Monoclinic InGaAlSb3 from first principles

This crystal was built from InGaAlAs3 (Pm; itself made from InAs by substitution) by replacing As by Sb.

VASP relaxed the cell in r2SCAN, with PBE PAW potentials (Al, Ga_d, In_d, Sb), a 450 eV cutoff, Gaussian smearing of 0.02 eV. A copy was also relaxed with PBEsol (VASP) and the machine-learned potential PET-OMat-S+D3(BJ).

Computing times, on virtual CPUs of a shared server
Method | k-points | One run
r2SCAN (VASP) | 4×6×3 | 3.4 min on 4 CPUs
PBEsol (VASP) | 4×6×3 | 5 min on 1 CPU
rSCAN (VASP) | 4×6×3 | 6.8 min on 2 CPUs
PET-OMat-S+D3(BJ) | n/a | under 1 s on 1 CPU
One run is the wall time to compute the 12-atom cell from scratch, at fixed geometry with those k-points, plus any analysis of its bands, orbitals and charges, which differs between methods.

data_InGaAlSb3
_symmetry_space_group_name_H-M 'Pm'
_symmetry_Int_Tables_number 6
_cell_length_a 7.704
_cell_length_b 4.448
_cell_length_c 10.889
_cell_angle_alpha 90
_cell_angle_beta 90.01
_cell_angle_gamma 90
loop_
_atom_site_label
_atom_site_fract_x
_atom_site_fract_y
_atom_site_fract_z
Al1 0.6668 0 0.9169
Al2 0.004 0 0.2445
Ga1 0.1679 0.5 0.9159
Ga2 0.33 0 0.59
Sb1 0.0033 0 0.9963
Sb2 0.4986 0.5 0.9925
Sb3 0.6549 0 0.6712
Sb4 0.8463 0.5 0.3231
Sb5 0.1758 0.5 0.6723
Sb6 0.3207 0 0.3447
In1 0.8347 0.5 0.5814
In2 0.497 0.5 0.2512

Property | Method and value
Band gap (eV) | r2SCAN gives 0.56, PBEsol gives 0.17
Formation energy (eV/atom) | r2SCAN gives −0.230, PBEsol gives −0.089, PET-OMat-S+D3(BJ) gives −0.046
Volume per atom (Å³) | r2SCAN gives 31.10, PBEsol gives 30.74, PET-OMat-S+D3(BJ) gives 30.88
Bulk modulus (GPa) | PET-OMat-S+D3(BJ) gives 48
Harmonic-mean electron mass (m_e) | r2SCAN gives 0.044

In r2SCAN the gap is direct; the valence edge is mainly Sb p; the conduction edge is mainly Sb s and Ga s.

At 0 K, PET-OMat-S+D3(BJ) finds no imaginary vibration in a supercell of 24 atoms.